MoIrRu3Ni3 (P-4m2)

MoIrRu3Ni3 was derived from MoIrCo3Ni3 (P-4m2; itself made from IrCo3 by substitution) by replacing Co by Ru.

How was it computed?
We optimised the atoms and lattice with plane-wave PBEsol in VASP, keeping the symmetry. For comparison we relaxed it with the hybrid HSE06 (our DFT code), the machine-learned potential MACE-MPA-0 and r2SCAN (our DFT code).

Computing times, on virtual CPUs of a shared AMD EPYC server
Method | k-points | One run
PBEsol (VASP) | 11×11×6 | not given
v2-sregTM (VASP) | 11×11×6 | not given
r2SCAN (our DFT code) | 11×11×6 | 58 s on 1 CPU
HSE06 (our DFT code) | 9×9×5 | 49 s on 8 CPUs
MACE-MPA-0 | n/a | under 1 s on 1 CPU
One run is the wall time to compute the 8-atom cell from scratch, at fixed geometry with those k-points, plus any analysis of its bands, orbitals and charges, which differs between methods.

The properties listed below are for a state with no moment on Ni. HSE06 tends to make a metal's bands too wide and its moments too large, so a GGA is often nearer to measurement. The density of states is a broadened average over interpolated bands, and can be 20% or more from the value at the Fermi level itself.

Where are the atoms?
The crystal is tetragonal (P-4m2). Its primitive cell in POSCAR format:
MoIrRu3Ni3
1.0
3.6694 0 0
0 3.6694 0
0 0 7.4964
Ru Ni Mo Ir
3 3 1 1
Direct
0 0.5 0.2558
0.5 0.5 0
0.5 0 0.7442
0.5 0 0.2495
0 0.5 0.7505
0.5 0.5 0.5
0 0 0
0 0 0.5

What does the calculation predict?
Formation energy (eV/atom): PBEsol gives 0.039, HSE06 gives 0.125, MACE-MPA-0 gives 0.020, r2SCAN gives 0.060
Volume per atom (Å³): PBEsol gives 12.62, HSE06 gives 12.59, MACE-MPA-0 gives 13.14, r2SCAN gives 12.77
Bulk modulus (GPa): MACE-MPA-0 gives 268, r2SCAN gives 291
Density of states at E_F (states/eV per atom): PBEsol gives 1.16, HSE06 gives 0.69, r2SCAN gives 1.10
Shear modulus (GPa): MACE-MPA-0 gives 119, r2SCAN gives 130
Debye temperature from elasticity (K): MACE-MPA-0 gives 442, r2SCAN gives 459
Highest phonon at Γ (cm⁻¹): MACE-MPA-0 gives 198, r2SCAN gives 231

It has no band gap in PBEsol, and the states at the Fermi level are mainly Ni d and Ru d. It has none in HSE06 either.

What is known of its stability?
At 0 K, r2SCAN finds no imaginary vibration at the zone centre. In PBEsol it is unstable against its elements.